Orthorhombic Ag2BiAlS4 from first principles

The starting structure is a calculated one from the Alexandria database (agm004852775).

Method
Structure relaxed by r2SCAN in our DFT code. Relaxed separately: PBEsol (our DFT code), the machine-learned potential MACE-MPA-0 and vdW-DF2 (VASP).

Computing times, on virtual CPUs of a shared AMD EPYC server
Method | k-points | One run
r2SCAN (our DFT code) | 3×4×4 | 1.8 min on 1 CPU
r2SCAN (VASP) | 3×4×4 | not given
PBEsol (our DFT code) | 3×4×4 | 50 s on 1 CPU
vdW-DF2 (VASP) | 3×4×4 | not given
r2SCAN+D4 (our DFT code) | 3×4×4 | 52 s on 1 CPU
HSE06 (our DFT code) | 2×2×2 | 81 s on 1 CPU
revM11 (VASP) | 2×2×3 | not given
HSE06 (VASP) | 2×2×2 | not given
MACE-MPA-0 | n/a | under 1 s on 1 CPU
One run is the wall time to compute the 16-atom cell from scratch, at fixed geometry with those k-points, plus any analysis of its bands, orbitals and charges, which differs between methods. Semilocal runs correct the energies, forces and stresses of HSE06 (our DFT code) and HSE06 (VASP) for a coarse k-mesh, and a single run's time leaves them out.

The formation energy's elemental references include the S8 molecule. vdW-DF2 is the second nonlocal van der Waals functional, made for molecules.

Structure
Orthorhombic, Pmn21 (No. 31), with a = 8.930 Å, b = 6.715 Å, c = 6.368 Å
Al 2a (0, 0.336, 0.007)
S 2a (0, 0.657, 0.119), 2a (0, 0.340, 0.647), 4b (0.206, 0.178, 0.111)
Ag 4b (0.248, 0.190, 0.505)
Bi 2a (0, 0.711, 0.529)

Al has 4 S at 2.23 to 2.30 Å; Ag has 4 S at 2.54 to 2.60 Å; Bi has 4 S at 2.60 to 2.78 Å.

Stability
At 0 K, PBEsol finds no imaginary vibration at the zone centre.

Properties
Property | Method and value
Formation energy (eV/atom) | r2SCAN gives −0.581, PBEsol gives −0.463, MACE-MPA-0 gives −0.473, vdW-DF2 gives −0.661
Bulk modulus (GPa) | PBEsol gives 48, MACE-MPA-0 gives 33
Shear modulus (GPa) | PBEsol gives 11, MACE-MPA-0 gives 7